Relaxed structures: HfSeTe

In a sheet of HfSeTe, a fraction x of the Se atoms was replaced by S. Every composition used one cell of 12 atoms with 4 of these sites, and the atoms and the in-plane lattice relaxed.

A sheet of Hf4Se3STe4, relaxed in PBE (GPAW):
12
Lattice="7.6856 0 0 -3.8428 6.656 0 0 0 16.3131" pbc="T T F"
Se -1.912 3.333 6.453
Se 1.912 3.333 6.453
Se 0 6.646 6.453
S 0 0 6.671
Hf 0 2.196 7.95
Hf 3.843 2.219 7.941
Hf -1.941 5.558 7.95
Hf 1.941 5.558 7.95
Te 1.933 1.116 9.828
Te 5.752 1.116 9.828
Te 0 4.437 9.814
Te 3.843 4.423 9.828

A sheet of Hf2SeSTe2, relaxed in PBE (GPAW):
12
Lattice="7.6571 -0.0039 0 -3.8319 6.6293 0 0 0 16.2922" pbc="T T F"
Se -1.905 3.308 6.416
Se 0.008 6.621 6.416
S 7.65 0 6.634
S 1.905 3.317 6.634
Hf 0.017 2.198 7.925
Hf 3.808 2.219 7.912
Hf -1.937 5.535 7.912
Hf 1.93 5.511 7.925
Te 1.925 1.097 9.813
Te 5.729 1.11 9.799
Te -0.016 4.426 9.799
Te 3.837 4.41 9.813

A sheet of Hf4SeS3Te4, relaxed in PBE (GPAW):
12
Lattice="7.6254 0 0 -3.8127 6.6038 0 0 0 16.2713" pbc="T T F"
Se 1.906 3.302 6.38
S -1.906 3.312 6.597
S -3.804 6.599 6.597
S -0.008 6.599 6.597
Hf -0.019 2.19 7.887
Hf 3.832 2.19 7.887
Hf -1.906 5.503 7.899
Hf 1.906 5.525 7.887
Te 1.906 1.114 9.783
Te 5.719 1.101 9.798
Te 0.012 4.396 9.783
Te 3.801 4.396 9.783

A sheet of HfSTe, relaxed in PBE (GPAW):
12
Lattice="7.5836 0 0 -3.7918 6.5676 0 0 0 16.2504" pbc="T T F"
S 0 0 6.556
S 3.792 0 6.556
S -1.896 3.284 6.556
S 1.896 3.284 6.556
Hf 0 2.189 7.861
Hf 3.792 2.189 7.861
Hf -1.896 5.473 7.861
Hf 1.896 5.473 7.861
Te 1.896 1.095 9.773
Te 5.688 1.095 9.773
Te 0 4.378 9.773
Te 3.792 4.378 9.773
